Relaxed structures: K2PdBr4

In K2PdBr4, every K atom was replaced by Li, Ag or Cs. Each began in the structure of K2PdBr4, and the atoms and the lattice relaxed within its symmetry.

K2PdBr4 (P4/mmm), relaxed in RPBE (GPAW):
{"group": "P4/mmm", "cell": {"a": 7.765, "c": 4.611}, "sites": [["Br", "4j", 0.2281, 0.2281, 0], ["K", "2e", 0, 0.5, 0.5], ["Pd", "1a", 0, 0, 0]]}

K2PdBr4 (P4/mmm), relaxed in PBE (CP2K):
{"group": "P4/mmm", "cell": {"a": 7.548, "c": 4.457}, "sites": [["Br", "4j", 0.2333, 0.2333, 0], ["K", "2e", 0, 0.5, 0.5], ["Pd", "1a", 0, 0, 0]]}

Li2PdBr4 (P4/mmm), unstable to distortion according to a learned potential, relaxed in RPBE (GPAW):
{"group": "P4/mmm", "cell": {"a": 7.188, "c": 3.876}, "sites": [["Br", "4j", 0.2437, 0.2437, 0], ["Li", "2e", 0, 0.5, 0.5], ["Pd", "1a", 0, 0, 0]]}

Li2PdBr4 (P4/mmm), unstable to distortion according to a learned potential, relaxed in r2SCAN (GPAW):
{"group": "P4/mmm", "cell": {"a": 7.017, "c": 3.72}, "sites": [["Br", "4j", 0.2461, 0.2461, 0], ["Li", "2e", 0, 0.5, 0.5], ["Pd", "1a", 0, 0, 0]]}

Li2PdBr4 (P4/mmm), unstable to distortion according to a learned potential, relaxed in PBE (CP2K):
{"group": "P4/mmm", "cell": {"a": 7.082, "c": 3.789}, "sites": [["Br", "4j", 0.2462, 0.2462, 0], ["Li", "2e", 0, 0.5, 0.5], ["Pd", "1a", 0, 0, 0]]}

Ag2PdBr4 (P4/mmm), unstable to distortion according to a learned potential, relaxed in RPBE (GPAW):
{"group": "P4/mmm", "cell": {"a": 7.313, "c": 3.922}, "sites": [["Ag", "2e", 0, 0.5, 0.5], ["Br", "4j", 0.2397, 0.2397, 0], ["Pd", "1a", 0, 0, 0]]}

Ag2PdBr4 (P4/mmm), unstable to distortion according to a learned potential, relaxed in r2SCAN (GPAW):
{"group": "P4/mmm", "cell": {"a": 7.071, "c": 3.697}, "sites": [["Ag", "2e", 0, 0.5, 0.5], ["Br", "4j", 0.2444, 0.2444, 0], ["Pd", "1a", 0, 0, 0]]}

Ag2PdBr4 (P4/mmm), unstable to distortion according to a learned potential, relaxed in PBE (CP2K):
{"group": "P4/mmm", "cell": {"a": 7.168, "c": 3.779}, "sites": [["Ag", "2e", 0, 0.5, 0.5], ["Br", "4j", 0.2434, 0.2434, 0], ["Pd", "1a", 0, 0, 0]]}

Cs2PdBr4 (P4/mmm), relaxed in RPBE (GPAW):
{"group": "P4/mmm", "cell": {"a": 8.237, "c": 5.171}, "sites": [["Br", "4j", 0.2156, 0.2156, 0], ["Cs", "2e", 0, 0.5, 0.5], ["Pd", "1a", 0, 0, 0]]}

Cs2PdBr4 (P4/mmm), relaxed in r2SCAN (GPAW):
{"group": "P4/mmm", "cell": {"a": 7.85, "c": 4.878}, "sites": [["Br", "4j", 0.2225, 0.2225, 0], ["Cs", "2e", 0, 0.5, 0.5], ["Pd", "1a", 0, 0, 0]]}

Cs2PdBr4 (P4/mmm), relaxed in PBE (CP2K):
{"group": "P4/mmm", "cell": {"a": 7.968, "c": 5.046}, "sites": [["Br", "4j", 0.2215, 0.2215, 0], ["Cs", "2e", 0, 0.5, 0.5], ["Pd", "1a", 0, 0, 0]]}

Ag2PdBr4 (P4/mmm), held on the lattice of K2PdBr4, relaxed in PBEsol (VASP):
{"group": "P4/mmm", "cell": {"a": 7.344, "c": 4.3}, "sites": [["Ag", "2e", 0, 0.5, 0.5], ["Br", "4j", 0.2338, 0.2338, 0], ["Pd", "1a", 0, 0, 0]]}

Ag2PdBr4 (P4/mmm), held on the lattice of K2PdBr4, relaxed in RPBE (GPAW):
{"group": "P4/mmm", "cell": {"a": 7.766, "c": 4.611}, "sites": [["Ag", "2e", 0, 0.5, 0.5], ["Br", "4j", 0.2275, 0.2275, 0], ["Pd", "1a", 0, 0, 0]]}

Ag2PdBr4 (P4/mmm), held on the lattice of K2PdBr4, relaxed in r2SCAN (GPAW):
{"group": "P4/mmm", "cell": {"a": 7.449, "c": 4.288}, "sites": [["Ag", "2e", 0, 0.5, 0.5], ["Br", "4j", 0.2339, 0.2339, 0], ["Pd", "1a", 0, 0, 0]]}

Ag2PdBr4 (P4/mmm), held on the lattice of K2PdBr4, relaxed in PBE (CP2K):
{"group": "P4/mmm", "cell": {"a": 7.547, "c": 4.457}, "sites": [["Ag", "2e", 0, 0.5, 0.5], ["Br", "4j", 0.2328, 0.2328, 0], ["Pd", "1a", 0, 0, 0]]}
